Relaxed structures: Ga3Al3P4As2

One point defect at a time was put into Ga3Al3P4As2: As-on-Al antisite (site 1 of 3); H interstitial. The perfect cell has 24 atoms. Its lattice was held, and the atoms relaxed.

A neutral As-on-Al antisite (site 1 of 3) in Ga3Al3P4As2 (Pmm2), 24-atom cell, relaxed in PBE (VASP):
24
Lattice="-3.9516 3.9519 0 -3.9516 -3.9519 0 3.9516 0 16.7215" pbc="T T T"
P -4.057 -1.976 1.244
P -3.846 1.976 1.244
Al -1.976 1.976 2.649
As -1.976 -1.976 2.661
As -5.927 -0.101 4.212
As -1.976 0.101 4.212
Ga -3.952 0 5.668
Ga 0 0 5.668
P -3.935 -1.976 7.021
P -3.968 1.976 7.021
Al -1.976 1.976 8.343
Al -1.976 -1.976 8.38
As -1.976 0.011 9.803
As 1.976 -0.011 9.803
Ga -3.952 0 11.262
Ga 0 0 11.262
P -0.01 -1.976 12.612
P 0.01 1.976 12.612
Al -1.976 1.976 13.926
Al -1.976 -1.976 13.962
P -1.976 0.017 15.279
P 1.976 -0.017 15.279
Ga -3.952 0 16.628
Ga 0 0 16.628

A neutral H interstitial in Ga3Al3P4As2 (Pmm2), 24-atom cell, relaxed in PBE (VASP):
25
Lattice="-3.9516 3.9519 0 -3.9516 -3.9519 0 3.9516 0 16.7215" pbc="T T T"
P -3.952 -2.08 1.229
P -3.952 1.907 1.279
Al -2.001 -2.086 2.575
Al -1.951 1.866 2.575
As -5.847 -0.118 4.018
As -2.056 -0.118 4.018
Ga 0 -0.435 5.256
Ga -3.952 0.008 5.577
H 0 1.044 6.305
P -3.952 1.911 6.979
P -3.952 -1.686 7.211
Al -1.915 -1.938 8.397
Al -2.036 2.014 8.397
As -1.951 0.029 9.821
As 1.951 0.029 9.821
Ga -3.952 -0.015 11.259
Ga 0 0.017 11.31
P 0 -1.997 12.611
P 0 1.983 12.642
Al -1.966 -2.016 13.953
Al -1.985 1.936 13.953
P -1.964 -0.049 15.28
P 1.964 -0.049 15.28
Ga 0 -0.064 16.638
Ga 0 3.859 16.601
